Relaxed structures: HfTi3Zr4N2

In HfTi3Zr4N2, every Ti atom was replaced by Ge, Sn or Pt. Each began in the structure of HfTi3Zr4N2, and the atoms and the lattice relaxed within its symmetry.

HfTi3Zr4N2 (Fmmm), relaxed in r2SCAN (our DFT code):
{"group": "Fmmm", "cell": {"a": 8.343, "b": 8.742, "c": 9.294}, "sites": [["Hf", "4a", 0, 0, 0], ["N", "8h", 0, 0.2427, 0.5], ["Ti", "4b", 0, 0, 0.5], ["Ti", "8e", 0.25, 0.25, 0], ["Zr", "8c", 0, 0.25, 0.25], ["Zr", "8d", 0.25, 0, 0.25]]}

HfTi3Zr4N2 (Fmmm), relaxed in PBEsol (our DFT code):
{"group": "Fmmm", "cell": {"a": 8.271, "b": 8.67, "c": 9.165}, "sites": [["Hf", "4a", 0, 0, 0], ["N", "8h", 0, 0.2425, 0.5], ["Ti", "4b", 0, 0, 0.5], ["Ti", "8e", 0.25, 0.25, 0], ["Zr", "8c", 0, 0.25, 0.25], ["Zr", "8d", 0.25, 0, 0.25]]}

HfTi3Zr4N2 (Fmmm), relaxed in MS-B86bl (VASP):
{"group": "Fmmm", "cell": {"a": 8.379, "b": 8.75, "c": 9.26}, "sites": [["Hf", "4a", 0, 0, 0], ["N", "8h", 0, 0.2433, 0.5], ["Ti", "4b", 0, 0, 0.5], ["Ti", "8e", 0.25, 0.25, 0], ["Zr", "8c", 0, 0.25, 0.25], ["Zr", "8d", 0.25, 0, 0.25]]}

HfTi3Zr4N2 (Fmmm), relaxed in r2SCAN+SOC (our DFT code):
{"group": "Fmmm", "cell": {"a": 8.346, "b": 8.735, "c": 9.291}, "sites": [["Hf", "4a", 0, 0, 0], ["N", "8h", 0, 0.2428, 0.5], ["Ti", "4b", 0, 0, 0.5], ["Ti", "8e", 0.25, 0.25, 0], ["Zr", "8c", 0, 0.25, 0.25], ["Zr", "8d", 0.25, 0, 0.25]]}

HfTi3Zr4N2 (Fmmm), relaxed in HSE06 (our DFT code):
{"group": "Fmmm", "cell": {"a": 8.309, "b": 8.748, "c": 9.261}, "sites": [["Hf", "4a", 0, 0, 0], ["N", "8h", 0, 0.2418, 0.5], ["Ti", "4b", 0, 0, 0.5], ["Ti", "8e", 0.25, 0.25, 0], ["Zr", "8c", 0, 0.25, 0.25], ["Zr", "8d", 0.25, 0, 0.25]]}

HfTi3Zr4N2 (Fmmm), relaxed in HSE03 (our DFT code):
{"group": "Fmmm", "cell": {"a": 8.308, "b": 8.752, "c": 9.264}, "sites": [["Hf", "4a", 0, 0, 0], ["N", "8h", 0, 0.2418, 0.5], ["Ti", "4b", 0, 0, 0.5], ["Ti", "8e", 0.25, 0.25, 0], ["Zr", "8c", 0, 0.25, 0.25], ["Zr", "8d", 0.25, 0, 0.25]]}

HfGe3Zr4N2 (Fmmm), unstable to distortion according to a learned potential, relaxed in PBEsol (our DFT code):
{"group": "Fmmm", "cell": {"a": 8.409, "b": 8.511, "c": 9.546}, "sites": [["Ge", "4a", 0, 0, 0], ["Ge", "8d", 0.25, 0, 0.25], ["Hf", "4b", 0, 0, 0.5], ["N", "8g", 0.2465, 0, 0.5], ["Zr", "8c", 0, 0.25, 0.25], ["Zr", "8e", 0.25, 0.25, 0]]}

HfGe3Zr4N2 (Fmmm), unstable to distortion according to a learned potential, relaxed in MS-B86bl (VASP):
{"group": "Fmmm", "cell": {"a": 8.509, "b": 8.566, "c": 9.657}, "sites": [["Ge", "4a", 0, 0, 0], ["Ge", "8d", 0.25, 0, 0.25], ["Hf", "4b", 0, 0, 0.5], ["N", "8g", 0.2444, 0, 0.5], ["Zr", "8c", 0, 0.25, 0.25], ["Zr", "8e", 0.25, 0.25, 0]]}

HfGe3Zr4N2 (Fmmm), unstable to distortion according to a learned potential, relaxed in r2SCAN+SOC (our DFT code):
{"group": "Fmmm", "cell": {"a": 8.439, "b": 8.558, "c": 9.739}, "sites": [["Ge", "4a", 0, 0, 0], ["Ge", "8d", 0.25, 0, 0.25], ["Hf", "4b", 0, 0, 0.5], ["N", "8g", 0.2454, 0, 0.5], ["Zr", "8c", 0, 0.25, 0.25], ["Zr", "8e", 0.25, 0.25, 0]]}

HfGe3Zr4N2 (Fmmm), unstable to distortion according to a learned potential, relaxed in HSE03 (our DFT code):
{"group": "Fmmm", "cell": {"a": 8.489, "b": 8.529, "c": 9.673}, "sites": [["Ge", "4a", 0, 0, 0], ["Ge", "8d", 0.25, 0, 0.25], ["Hf", "4b", 0, 0, 0.5], ["N", "8g", 0.2448, 0, 0.5], ["Zr", "8c", 0, 0.25, 0.25], ["Zr", "8e", 0.25, 0.25, 0]]}

HfSn3Zr4N2 (Fmmm), relaxed in PBEsol (our DFT code):
{"group": "Fmmm", "cell": {"a": 8.612, "b": 8.841, "c": 9.953}, "sites": [["Hf", "4b", 0, 0, 0.5], ["N", "8h", 0, 0.2357, 0.5], ["Sn", "4a", 0, 0, 0], ["Sn", "8c", 0, 0.25, 0.25], ["Zr", "8d", 0.25, 0, 0.25], ["Zr", "8e", 0.25, 0.25, 0]]}

HfSn3Zr4N2 (Fmmm), relaxed in MS-B86bl (VASP):
{"group": "Fmmm", "cell": {"a": 8.675, "b": 8.909, "c": 10.038}, "sites": [["Hf", "4b", 0, 0, 0.5], ["N", "8h", 0, 0.2345, 0.5], ["Sn", "4a", 0, 0, 0], ["Sn", "8c", 0, 0.25, 0.25], ["Zr", "8d", 0.25, 0, 0.25], ["Zr", "8e", 0.25, 0.25, 0]]}

HfSn3Zr4N2 (Fmmm), relaxed in r2SCAN+SOC (our DFT code):
{"group": "Fmmm", "cell": {"a": 8.673, "b": 8.888, "c": 10.095}, "sites": [["Hf", "4b", 0, 0, 0.5], ["N", "8h", 0, 0.2347, 0.5], ["Sn", "4a", 0, 0, 0], ["Sn", "8c", 0, 0.25, 0.25], ["Zr", "8d", 0.25, 0, 0.25], ["Zr", "8e", 0.25, 0.25, 0]]}

HfSn3Zr4N2 (Fmmm), relaxed in HSE03 (our DFT code):
{"group": "Fmmm", "cell": {"a": 8.637, "b": 8.903, "c": 10.074}, "sites": [["Hf", "4b", 0, 0, 0.5], ["N", "8h", 0, 0.2351, 0.5], ["Sn", "4a", 0, 0, 0], ["Sn", "8c", 0, 0.25, 0.25], ["Zr", "8d", 0.25, 0, 0.25], ["Zr", "8e", 0.25, 0.25, 0]]}

HfPt3Zr4N2 (Fmmm), unstable to distortion according to a learned potential, relaxed in PBEsol (our DFT code):
{"group": "Fmmm", "cell": {"a": 8.208, "b": 8.746, "c": 9.094}, "sites": [["Hf", "4b", 0, 0, 0.5], ["N", "8g", 0.2451, 0, 0], ["Pt", "4a", 0, 0, 0], ["Pt", "8d", 0.25, 0, 0.25], ["Zr", "8c", 0, 0.25, 0.25], ["Zr", "8e", 0.25, 0.25, 0]]}

HfPt3Zr4N2 (Fmmm), unstable to distortion according to a learned potential, relaxed in MS-B86bl (VASP):
{"group": "Fmmm", "cell": {"a": 8.196, "b": 8.779, "c": 9.284}, "sites": [["Hf", "4b", 0, 0, 0.5], ["N", "8g", 0.2453, 0, 0], ["Pt", "4a", 0, 0, 0], ["Pt", "8d", 0.25, 0, 0.25], ["Zr", "8c", 0, 0.25, 0.25], ["Zr", "8e", 0.25, 0.25, 0]]}

HfPt3Zr4N2 (Fmmm), unstable to distortion according to a learned potential, relaxed in r2SCAN+SOC (our DFT code):
{"group": "Fmmm", "cell": {"a": 8.203, "b": 8.798, "c": 9.312}, "sites": [["Hf", "4b", 0, 0, 0.5], ["N", "8g", 0.2457, 0, 0], ["Pt", "4a", 0, 0, 0], ["Pt", "8d", 0.25, 0, 0.25], ["Zr", "8c", 0, 0.25, 0.25], ["Zr", "8e", 0.25, 0.25, 0]]}

HfPt3Zr4N2 (Fmmm), unstable to distortion according to a learned potential, relaxed in HSE06 (our DFT code):
{"group": "Fmmm", "cell": {"a": 8.2, "b": 8.769, "c": 9.295}, "sites": [["Hf", "4b", 0, 0, 0.5], ["N", "8g", 0.2456, 0, 0], ["Pt", "4a", 0, 0, 0], ["Pt", "8d", 0.25, 0, 0.25], ["Zr", "8c", 0, 0.25, 0.25], ["Zr", "8e", 0.25, 0.25, 0]]}

HfPt3Zr4N2 (Fmmm), unstable to distortion according to a learned potential, relaxed in HSE03 (our DFT code):
{"group": "Fmmm", "cell": {"a": 8.208, "b": 8.771, "c": 9.297}, "sites": [["Hf", "4b", 0, 0, 0.5], ["N", "8g", 0.2455, 0, 0], ["Pt", "4a", 0, 0, 0], ["Pt", "8d", 0.25, 0, 0.25], ["Zr", "8c", 0, 0.25, 0.25], ["Zr", "8e", 0.25, 0.25, 0]]}

HfSn3Zr4N2 (Fmmm), held on the lattice of HfTi3Zr4N2, relaxed in r2SCAN (our DFT code):
{"group": "Fmmm", "cell": {"a": 8.343, "b": 8.742, "c": 9.293}, "sites": [["Hf", "4a", 0, 0, 0], ["N", "8h", 0, 0.2367, 0], ["Sn", "4b", 0, 0, 0.5], ["Sn", "8e", 0.25, 0.25, 0], ["Zr", "8c", 0, 0.25, 0.25], ["Zr", "8d", 0.25, 0, 0.25]]}

HfSn3Zr4N2 (Fmmm), held on the lattice of HfTi3Zr4N2, relaxed in PBEsol (our DFT code):
{"group": "Fmmm", "cell": {"a": 8.271, "b": 8.67, "c": 9.165}, "sites": [["Hf", "4a", 0, 0, 0], ["N", "8h", 0, 0.2377, 0], ["Sn", "4b", 0, 0, 0.5], ["Sn", "8e", 0.25, 0.25, 0], ["Zr", "8c", 0, 0.25, 0.25], ["Zr", "8d", 0.25, 0, 0.25]]}

HfSn3Zr4N2 (Fmmm), held on the lattice of HfTi3Zr4N2, relaxed in MS-B86bl (VASP):
{"group": "Fmmm", "cell": {"a": 8.379, "b": 8.75, "c": 9.26}, "sites": [["Hf", "4a", 0, 0, 0], ["N", "8h", 0, 0.2364, 0], ["Sn", "4b", 0, 0, 0.5], ["Sn", "8e", 0.25, 0.25, 0], ["Zr", "8c", 0, 0.25, 0.25], ["Zr", "8d", 0.25, 0, 0.25]]}

HfSn3Zr4N2 (Fmmm), held on the lattice of HfTi3Zr4N2, relaxed in r2SCAN+SOC (our DFT code):
{"group": "Fmmm", "cell": {"a": 8.346, "b": 8.735, "c": 9.291}, "sites": [["Hf", "4a", 0, 0, 0], ["N", "8h", 0, 0.2366, 0], ["Sn", "4b", 0, 0, 0.5], ["Sn", "8e", 0.25, 0.25, 0], ["Zr", "8c", 0, 0.25, 0.25], ["Zr", "8d", 0.25, 0, 0.25]]}

HfSn3Zr4N2 (Fmmm), held on the lattice of HfTi3Zr4N2, relaxed in HSE03 (our DFT code):
{"group": "Fmmm", "cell": {"a": 8.308, "b": 8.751, "c": 9.265}, "sites": [["Hf", "4a", 0, 0, 0], ["N", "8h", 0, 0.2367, 0], ["Sn", "4b", 0, 0, 0.5], ["Sn", "8e", 0.25, 0.25, 0], ["Zr", "8c", 0, 0.25, 0.25], ["Zr", "8d", 0.25, 0, 0.25]]}
